Relaxed structures: Ga2Al2P3As

One point defect at a time was put into Ga2Al2P3As: As vacancy; P-on-As antisite. The perfect cell has 32 atoms. Its lattice was held, and the atoms relaxed.

A neutral As vacancy in Ga2Al2P3As (Amm2), 32-atom cell, spin-polarized, relaxed in PBEsol (VASP):
{"group": "Cmm2", "cell": {"a": 7.794, "b": 15.583, "c": 11.007}, "sites": [["Al", "4e", 0, 0.1191, 0.7587], ["Al", "4e", 0, 0.1297, 0.2518], ["Al", "4e", 0, 0.3764, 0.7514], ["Al", "4e", 0, 0.3884, 0.2368], ["As", "2a", 0, 0, 0.1257], ["As", "4e", 0, 0.2462, 0.6244], ["Ga", "4c", 0.25, 0.25, 0.4904], ["Ga", "4c", 0.25, 0.25, 0.9987], ["Ga", "4d", 0.2258, 0.5, 0.0156], ["Ga", "4d", 0.2494, 0, 0.4993], ["P", "2a", 0, 0, 0.6247], ["P", "2b", 0, 0.5, 0.6238], ["P", "4e", 0, 0.2562, 0.1238], ["P", "8f", 0.2447, 0.3774, 0.3692], ["P", "8f", 0.2454, 0.3777, 0.8804]]}

A neutral P-on-As antisite in Ga2Al2P3As (Amm2), 32-atom cell, relaxed in PBEsol (VASP):
{"group": "Cmm2", "cell": {"a": 7.794, "b": 15.583, "c": 11.007}, "sites": [["Al", "4e", 0, 0.1216, 0.7537], ["Al", "4e", 0, 0.1281, 0.2525], ["Al", "4e", 0, 0.3757, 0.2487], ["Al", "4e", 0, 0.3774, 0.752], ["As", "2a", 0, 0, 0.1257], ["As", "4e", 0, 0.2491, 0.6254], ["Ga", "4c", 0.25, 0.25, 0.0001], ["Ga", "4c", 0.25, 0.25, 0.4944], ["Ga", "4d", 0.2446, 0.5, 0.999], ["Ga", "4d", 0.2499, 0, 0.4999], ["P", "2a", 0, 0, 0.6244], ["P", "2b", 0, 0.5, 0.1249], ["P", "2b", 0, 0.5, 0.6242], ["P", "4e", 0, 0.251, 0.1245], ["P", "8f", 0.2487, 0.3756, 0.3739], ["P", "8f", 0.2489, 0.3755, 0.8762]]}
